Relaxed structures: SrMg2WN4

One point defect at a time was put into SrMg2WN4: N vacancy (3-fold site); Mg vacancy; Mg interstitial. The perfect cell has 32 atoms. Its lattice was held, and the atoms relaxed.

SrMg2WN4 (Pmn21), relaxed in r2SCAN:
{"group": "Pmn2_1", "cell": {"a": 7.477, "b": 5.741, "c": 5.478}, "sites": [["Mg", "4b", 0.2472, 0.3286, 0.516], ["N", "2a", 0, 0.1316, 0.4768], ["N", "2a", 0, 0.7573, 0.8611], ["N", "4b", 0.2014, 0.6642, 0.3894], ["Sr", "2a", 0, 0.1848, 0.0002], ["W", "2a", 0, 0.804, 0.5232]]}

SrMg2WN4 (Pmn21), relaxed in PBEsol:
{"group": "Pmn2_1", "cell": {"a": 7.451, "b": 5.743, "c": 5.453}, "sites": [["Mg", "4b", 0.2468, 0.3284, 0.5151], ["N", "2a", 0, 0.1321, 0.4752], ["N", "2a", 0, 0.7601, 0.8627], ["N", "4b", 0.2031, 0.6652, 0.3907], ["Sr", "2a", 0, 0.1823, 0.9998], ["W", "2a", 0, 0.8049, 0.523]]}

SrMg2WN4 (Pmn21), relaxed in r2SCAN+D3(BJ):
{"group": "Pmn2_1", "cell": {"a": 7.47, "b": 5.699, "c": 5.451}, "sites": [["Mg", "4b", 0.2472, 0.3273, 0.5154], ["N", "2a", 0, 0.1335, 0.4768], ["N", "2a", 0, 0.7574, 0.8625], ["N", "4b", 0.2015, 0.6641, 0.389], ["Sr", "2a", 0, 0.1882, 0.0008], ["W", "2a", 0, 0.8041, 0.5232]]}

A neutral Mg vacancy in SrMg2WN4 (Pmn21), 32-atom cell, spin-polarized, relaxed in r2SCAN:
31
Lattice="0 -5.7411 -5.4779 0 5.7411 -5.4779 7.4769 0 5.4779" pbc="T T T"
N 0.003 -0.784 -8.414
N 0.048 1.296 -6.229
N 2.273 -1.955 -6.139
N 3.761 0.746 -5.615
Sr 0.042 4.674 -5.645
Mg 1.904 -3.855 -5.488
W 3.794 -1.153 -5.401
Mg 1.901 1.808 -5.366
Sr 0.107 -1.17 -5.293
N 3.901 -1.475 -3.6
N 1.404 -3.982 -3.495
N 3.763 4.546 -3.413
N 1.516 1.912 -3.345
N 5.887 1.886 -3.279
Sr 3.653 0.853 -2.757
Sr 3.683 -4.34 -2.702
Mg 1.875 3.872 -2.684
Mg 5.694 -1.842 -2.627
W 7.423 1.068 -2.611
Mg 5.551 3.843 -2.643
N 7.433 -4.28 -0.761
N 5.296 3.77 -0.635
N 5.288 -1.896 -0.547
N 2.304 -1.975 -0.34
N 3.73 0.791 -0.169
Mg 5.614 1.865 0.05
Mg 5.561 -3.869 0.135
W 3.799 -1.059 0.215
N 5.969 2.034 2.088
N 7.195 -0.63 2.625
W 7.413 1.188 2.864

A neutral Mg vacancy in SrMg2WN4 (Pmn21), 32-atom cell, spin-polarized, relaxed in PBEsol:
31
Lattice="0 -5.7425 -5.4527 0 5.7425 -5.4527 7.4509 0 5.4527" pbc="T T T"
N 0.001 -0.807 -8.385
N 0.057 1.264 -6.192
N 2.266 -1.962 -6.128
N 3.741 0.747 -5.602
Sr 0.046 4.699 -5.604
Mg 1.895 -3.862 -5.452
W 3.783 -1.148 -5.396
Mg 1.891 1.826 -5.351
Sr 0.112 -1.159 -5.291
N 3.885 -1.479 -3.596
N 1.391 -3.968 -3.468
N 3.765 4.597 -3.358
N 1.527 1.895 -3.319
N 5.841 1.866 -3.249
Sr 3.654 -4.348 -2.71
Sr 3.638 0.83 -2.739
Mg 1.869 3.886 -2.719
Mg 5.677 -1.844 -2.597
W 7.404 1.053 -2.607
Mg 5.542 3.838 -2.649
N 7.4 -4.285 -0.752
N 5.299 3.772 -0.63
N 5.278 -1.892 -0.52
N 2.278 -1.949 -0.29
N 3.716 0.801 -0.174
Mg 5.602 1.848 0.029
Mg 5.531 -3.865 0.14
W 3.779 -1.048 0.236
N 5.936 2.027 2.073
N 7.183 -0.633 2.603
W 7.389 1.187 2.85

A neutral Mg vacancy in SrMg2WN4 (Pmn21), 32-atom cell, spin-polarized, relaxed in r2SCAN+D3(BJ):
31
Lattice="0 -5.6994 -5.4506 0 5.6994 -5.4506 7.47 0 5.4506" pbc="T T T"
N 0.012 -0.783 -8.383
N 0.047 1.284 -6.19
N 2.274 -1.945 -6.115
N 3.756 0.748 -5.585
Sr 0.051 4.614 -5.617
Mg 1.901 -3.836 -5.459
W 3.79 -1.146 -5.373
Sr 0.114 -1.185 -5.258
Mg 1.899 1.79 -5.345
N 3.893 -1.474 -3.573
N 1.394 -3.918 -3.474
N 3.752 4.518 -3.389
N 1.511 1.9 -3.332
N 5.872 1.87 -3.259
Sr 3.666 -4.266 -2.682
Sr 3.644 0.858 -2.739
Mg 1.871 3.854 -2.68
Mg 5.697 -1.819 -2.613
W 7.417 1.065 -2.599
Mg 5.539 3.822 -2.634
N 7.428 -4.253 -0.747
N 5.292 3.739 -0.629
N 5.292 -1.88 -0.543
N 2.312 -1.965 -0.37
N 3.725 0.797 -0.168
Mg 5.608 1.837 0.049
Mg 5.557 -3.849 0.135
W 3.795 -1.052 0.212
N 5.96 2.014 2.079
N 7.199 -0.643 2.615
W 7.407 1.175 2.852

A neutral Mg interstitial in SrMg2WN4 (Pmn21), 32-atom cell, relaxed in r2SCAN:
33
Lattice="0 -5.7411 -5.4779 0 5.7411 -5.4779 7.4769 0 5.4779" pbc="T T T"
W 0.001 0.993 -7.949
N 0 -3.815 -6.422
N 2.461 -1.827 -6.194
N 1.896 3.758 -5.868
N 3.986 0.735 -5.633
Mg 2.095 1.617 -5.561
Mg 1.941 -3.618 -5.385
Sr 0.001 -1.268 -5.392
Sr 0.003 5.501 -5.444
W 3.941 -1.138 -5.337
Mg -0.001 2.901 -4.895
N 1.498 1.998 -3.552
N 3.659 -1.37 -3.518
N 3.819 4.372 -3.52
N 1.361 -3.678 -3.442
N 6.116 2.063 -3.436
N 7.476 -0.843 -2.941
Sr 3.635 -4.625 -2.824
Sr 3.839 1.116 -2.826
Mg 5.575 -1.812 -2.692
N 0.001 -0.584 -2.679
W 0 1.287 -2.691
Mg 1.902 3.932 -2.692
Mg 1.721 -1.869 -2.551
Mg 5.757 3.874 -2.55
N 5.019 -1.828 -0.715
N 7.471 1.208 -0.616
N 5.583 3.759 -0.388
N 3.491 0.735 -0.158
Mg 5.379 1.62 -0.08
Mg 5.537 -3.619 0.096
W 3.537 -1.138 0.14
N 5.977 1.997 1.928

A neutral Mg interstitial in SrMg2WN4 (Pmn21), 32-atom cell, relaxed in PBEsol:
33
Lattice="0 -5.7425 -5.4527 0 5.7425 -5.4527 7.4509 0 5.4527" pbc="T T T"
N 0 -0.827 -8.389
W 0.001 1.018 -7.943
N 0 -3.8 -6.38
N 2.439 -1.804 -6.168
N 1.873 3.759 -5.822
N 3.988 0.735 -5.608
Mg 2.103 1.617 -5.544
Mg 1.935 -3.608 -5.361
Sr 0.001 -1.221 -5.412
Sr 0.001 5.498 -5.438
W 3.936 -1.136 -5.31
Mg 0 2.905 -4.876
N 3.635 -1.366 -3.492
N 1.504 1.987 -3.535
N 3.817 4.377 -3.493
N 1.39 -3.721 -3.386
N 6.061 2.021 -3.383
Sr 3.658 -4.659 -2.805
Sr 3.791 1.084 -2.806
Mg 5.557 -1.817 -2.697
N 0 -0.591 -2.667
W 0 1.285 -2.674
Mg 1.894 3.927 -2.697
Mg 1.722 -1.865 -2.53
Mg 5.729 3.878 -2.53
N 5.013 -1.805 -0.715
N 7.448 1.214 -0.631
N 5.579 3.76 -0.369
N 3.463 0.735 -0.157
Mg 5.347 1.618 -0.09
Mg 5.517 -3.608 0.094
W 3.516 -1.136 0.142
N 5.947 1.986 1.919

A neutral Mg interstitial in SrMg2WN4 (Pmn21), 32-atom cell, relaxed in r2SCAN+D3(BJ):
33
Lattice="0 -5.6994 -5.4506 0 5.6994 -5.4506 7.47 0 5.4506" pbc="T T T"
W 0.002 0.978 -7.909
N 0 -3.779 -6.386
N 2.454 -1.807 -6.166
N 1.894 3.729 -5.838
N 3.98 0.738 -5.608
Mg 2.086 1.595 -5.536
Mg 1.941 -3.594 -5.365
Sr 0.002 5.463 -5.415
Sr 0.001 -1.275 -5.347
W 3.937 -1.13 -5.31
Mg -0.001 2.886 -4.868
N 3.651 -1.362 -3.494
N 1.5 1.979 -3.534
N 3.82 4.339 -3.495
N 1.355 -3.647 -3.432
N 6.114 2.05 -3.426
N 7.469 -0.853 -2.936
Sr 3.63 -4.575 -2.809
Sr 3.836 1.124 -2.81
Mg 5.57 -1.794 -2.683
N 0.001 -0.591 -2.661
W 0 1.276 -2.677
Mg 1.9 3.908 -2.683
Mg 1.721 -1.851 -2.536
Mg 5.75 3.849 -2.535
N 5.019 -1.808 -0.715
N 7.465 1.19 -0.606
N 5.578 3.73 -0.386
N 3.49 0.738 -0.16
Mg 5.382 1.597 -0.082
Mg 5.531 -3.595 0.089
W 3.535 -1.13 0.139
N 5.969 1.978 1.918
